Monoclinic KRbTlI3 from first principles

This crystal was derived from K2TlI3 (Immm) by replacing 50% of the K by Rb in an ordered pattern.

How was it computed?
r2SCAN: meta-GGA DFT, gave the structure
HSE06: hybrid DFT, at the r2SCAN geometry
PBEsol: plane-wave DFT, relaxed for itself
r2SCAN+SOC: meta-GGA DFT, at the r2SCAN geometry

Computing times, on virtual CPUs of a shared AMD EPYC server
Method | k-points | One run
r2SCAN | 4×4×4 | 97 s on 2 CPUs
PBEsol | 4×4×4 | 1.7 min on 1 CPU
r2SCAN+SOC | 4×4×4 | 3 min on 8 CPUs
HSE06 | 2×2×2 | 52 s on 2 CPUs
DD-RSH-CAM | 2×2×2 | 86 s on 2 CPUs
One run is the wall time to compute the 12-atom cell from scratch, at fixed geometry with those k-points, plus any analysis of its bands, orbitals and charges, which differs between methods. One run of DD-RSH-CAM leaves out the run for its permittivity.

The formation energy's elemental references include the I2 molecule.

What does the calculation predict?
Property | Method and value
Band gap (eV) | r2SCAN gives 3.78, HSE06 gives 4.13, PBEsol gives 3.20, r2SCAN+SOC gives 3.20
Formation energy (eV/atom) | r2SCAN gives −1.514, PBEsol gives −1.336
Volume per atom (Å³) | r2SCAN gives 46.32, PBEsol gives 44.00
Bulk modulus (GPa) | PBEsol gives 13
Long-wavelength refractive index | r2SCAN gives 1.83, PBEsol gives 1.94
Shear modulus (GPa) | PBEsol gives 6

In r2SCAN the gap is nearly direct in this ordered cell; the valence edge is mainly I p and Tl s; the conduction edge is mainly Tl p.

What is known of its stability?
At 0 K, r2SCAN finds no imaginary vibration at the zone centre.

Where are the atoms?
The crystal is monoclinic, C2/c (No. 15), with a = 8.803 Å, b = 15.237 Å, c = 8.780 Å, β = 109.3°. Its sites are K 4e (0, 0.0852, 1/4); Rb 4e (0, 0.4190, 1/4); I 4d (1/4, 3/4, 0), 8f (0.263, 0.4133, 0.003); Tl 4e (0, 0.7489, 1/4). Rb has 6 I at 3.62 to 3.67 Å; K has 6 I at 3.52 to 3.59 Å; Tl has 6 I at 3.51 to 3.61 Å.